Relaxed structures: Sc2HfN

In Sc2HfN, every Sc atom was replaced by Al, Y or La. Each began in the structure of Sc2HfN, and the atoms and the lattice relaxed within its symmetry.

Sc2HfN (Immm), relaxed in r2SCAN+D3(BJ):
{"group": "Immm", "cell": {"a": 3.283, "b": 4.368, "c": 9.95}, "sites": [["Hf", "2a", 0, 0, 0], ["N", "2d", 0, 0.5, 0], ["Sc", "4i", 0, 0, 0.3476]]}

Al2HfN (Immm), relaxed in PBEsol:
{"group": "Immm", "cell": {"a": 3.062, "b": 4.371, "c": 8.422}, "sites": [["Al", "4i", 0, 0, 0.3342], ["Hf", "2a", 0, 0, 0], ["N", "2d", 0, 0.5, 0]]}

Al2HfN (Immm), relaxed in r2SCAN+D3(BJ):
{"group": "Immm", "cell": {"a": 3.044, "b": 4.387, "c": 8.377}, "sites": [["Al", "4i", 0, 0, 0.3345], ["Hf", "2a", 0, 0, 0], ["N", "2d", 0, 0.5, 0]]}

Y2HfN (Immm), relaxed in PBEsol:
{"group": "Immm", "cell": {"a": 3.508, "b": 4.347, "c": 11.167}, "sites": [["Hf", "2a", 0, 0, 0], ["N", "2d", 0, 0.5, 0], ["Y", "4i", 0, 0, 0.3529]]}

Y2HfN (Immm), relaxed in r2SCAN+D3(BJ):
{"group": "Immm", "cell": {"a": 3.562, "b": 4.35, "c": 11.25}, "sites": [["Hf", "2a", 0, 0, 0], ["N", "2d", 0, 0.5, 0], ["Y", "4i", 0, 0, 0.3534]]}

La2HfN (Immm), relaxed in PBEsol:
{"group": "Immm", "cell": {"a": 3.672, "b": 4.341, "c": 12.296}, "sites": [["Hf", "2a", 0, 0, 0], ["La", "4i", 0, 0, 0.3576], ["N", "2d", 0, 0.5, 0]]}

La2HfN (Immm), relaxed in r2SCAN+D3(BJ):
{"group": "Immm", "cell": {"a": 3.743, "b": 4.345, "c": 12.474}, "sites": [["Hf", "2a", 0, 0, 0], ["La", "4i", 0, 0, 0.3589], ["N", "2d", 0, 0.5, 0]]}

La2HfN (Immm), relaxed in HSE06:
{"group": "Immm", "cell": {"a": 3.771, "b": 4.349, "c": 12.781}, "sites": [["Hf", "2a", 0, 0, 0], ["La", "4i", 0, 0, 0.3621], ["N", "2d", 0, 0.5, 0]]}

Y2HfN (Immm), held on the lattice of Sc2HfN, relaxed in r2SCAN:
{"group": "Immm", "cell": {"a": 3.303, "b": 4.379, "c": 10.023}, "sites": [["Hf", "2a", 0, 0, 0], ["N", "2d", 0, 0.5, 0], ["Y", "4i", 0, 0, 0.3415]]}

Y2HfN (Immm), held on the lattice of Sc2HfN, relaxed in PBEsol:
{"group": "Immm", "cell": {"a": 3.245, "b": 4.364, "c": 9.906}, "sites": [["Hf", "2a", 0, 0, 0], ["N", "2d", 0, 0.5, 0], ["Y", "4i", 0, 0, 0.3397]]}

Y2HfN (Immm), held on the lattice of Sc2HfN, relaxed in r2SCAN+D3(BJ):
{"group": "Immm", "cell": {"a": 3.282, "b": 4.369, "c": 9.951}, "sites": [["Hf", "2a", 0, 0, 0], ["N", "2d", 0, 0.5, 0], ["Y", "4i", 0, 0, 0.3406]]}
